Relaxed structures: TiAuAl

In TiAuAl, a fraction x of the Ti atoms was replaced by Zr. Every composition used one cell of 12 atoms with 4 of these sites, and the atoms and the lattice relaxed.

TiAuAl (Cmcm), relaxed in r2SCAN+SOC:
{"group": "Cmcm", "cell": {"a": 4.408, "b": 7.629, "c": 5.756}, "sites": [["Al", "4c", 0, 0.3333, 0.75], ["Au", "4c", 0, 0.3332, 0.25], ["Ti", "4a", 0, 0, 0]]}

ZrTi3Au4Al4 (C2/m), relaxed in PBEsol:
{"group": "C2/m", "cell": {"a": 13.917, "b": 4.424, "c": 7.686, "beta": 123.47}, "sites": [["Al", "4i", 0.1244, 0, 0.7884], ["Al", "4i", 0.1345, 0.5, 0.303], ["Au", "4i", 0.1245, 0, 0.4589], ["Au", "4i", 0.1298, 0.5, 0.962], ["Ti", "2d", 0, 0.5, 0.5], ["Ti", "4i", 0.2458, 0.5, 0.7484], ["Zr", "2a", 0, 0, 0]]}

ZrTiAu2Al2 (C2/m), relaxed in r2SCAN:
{"group": "C2/m", "cell": {"a": 7.657, "b": 4.426, "c": 6.134, "beta": 90.01}, "sites": [["Al", "4i", 0.1668, 0.5, 0.2733], ["Au", "4i", 0.1667, 0.5, 0.7369], ["Ti", "2c", 0, 0, 0.5], ["Zr", "2a", 0, 0, 0]]}

ZrTiAu2Al2 (C2/m), relaxed in PBEsol:
{"group": "C2/m", "cell": {"a": 7.674, "b": 4.433, "c": 5.977, "beta": 90.0}, "sites": [["Al", "4i", 0.1667, 0.5, 0.2691], ["Au", "4i", 0.1667, 0.5, 0.7403], ["Ti", "2c", 0, 0, 0.5], ["Zr", "2a", 0, 0, 0]]}

ZrTiAu2Al2 (C2/m), relaxed in r2SCAN+SOC:
{"group": "C2/m", "cell": {"a": 7.614, "b": 4.401, "c": 6.185, "beta": 90.01}, "sites": [["Al", "4i", 0.1667, 0.5, 0.2757], ["Au", "4i", 0.1668, 0.5, 0.7361], ["Ti", "2c", 0, 0, 0.5], ["Zr", "2a", 0, 0, 0]]}

ZrTiAu2Al2 (C2/m), relaxed in HSE06:
{"group": "C2/m", "cell": {"a": 7.669, "b": 4.434, "c": 6.094, "beta": 90.02}, "sites": [["Al", "4i", 0.1668, 0.5, 0.2695], ["Au", "4i", 0.1668, 0.5, 0.7372], ["Ti", "2c", 0, 0, 0.5], ["Zr", "2a", 0, 0, 0]]}

Zr3TiAu4Al4 (C2/m), spin-polarized, relaxed in PBEsol:
{"group": "C2/m", "cell": {"a": 14.406, "b": 4.453, "c": 7.729, "beta": 122.43}, "sites": [["Al", "4i", 0.1135, 0, 0.4502], ["Al", "4i", 0.1263, 0.5, 0.9574], ["Au", "4i", 0.1218, 0.5, 0.2896], ["Au", "4i", 0.1225, 0, 0.7883], ["Ti", "2d", 0, 0.5, 0.5], ["Zr", "2a", 0, 0, 0], ["Zr", "4i", 0.2465, 0.5, 0.7406]]}

ZrAuAl (Cmcm), relaxed in r2SCAN:
{"group": "Cmcm", "cell": {"a": 4.433, "b": 7.67, "c": 6.497}, "sites": [["Al", "4c", 0, 0.3332, 0.75], ["Au", "4c", 0, 0.3332, 0.25], ["Zr", "4a", 0, 0, 0]]}

ZrAuAl (Cmcm), relaxed in PBEsol:
{"group": "Cmcm", "cell": {"a": 4.467, "b": 7.734, "c": 6.224}, "sites": [["Al", "4c", 0, 0.3333, 0.75], ["Au", "4c", 0, 0.3333, 0.25], ["Zr", "4a", 0, 0, 0]]}
